Relaxed structures: MgGeIn2O5

In MgGeIn2O5, every Mg atom was replaced by Cu or Sn. Each began in the structure of MgGeIn2O5, and the atoms and the lattice relaxed within its symmetry.

CuGeIn2O5 (P3m1), unstable to distortion according to a learned potential, relaxed in rev-vdW-DF2 (VASP):
{"group": "P3m1", "cell": {"a": 3.317, "c": 11.896}, "sites": [["Cu", "1c", "2/3", "1/3", 0.8843], ["Ge", "1a", 0, 0, 0.0887], ["In", "1b", "1/3", "2/3", 0.3315], ["In", "1b", "1/3", "2/3", 0.6777], ["O", "1a", 0, 0, 0.3981], ["O", "1a", 0, 0, 0.8037], ["O", "1b", "1/3", "2/3", 0.0031], ["O", "1c", "2/3", "1/3", 0.2052], ["O", "1c", "2/3", "1/3", 0.6077]]}

SnGeIn2O5 (P3m1), unstable to distortion according to a learned potential, relaxed in rev-vdW-DF2 (VASP):
{"group": "P3m1", "cell": {"a": 3.387, "c": 12.897}, "sites": [["Ge", "1a", 0, 0, 0.1197], ["In", "1b", "1/3", "2/3", 0.3393], ["In", "1b", "1/3", "2/3", 0.6531], ["O", "1a", 0, 0, 0.3984], ["O", "1a", 0, 0, 0.7665], ["O", "1b", "1/3", "2/3", 0.0136], ["O", "1c", "2/3", "1/3", 0.2256], ["O", "1c", "2/3", "1/3", 0.5938], ["Sn", "1c", "2/3", "1/3", 0.89]]}
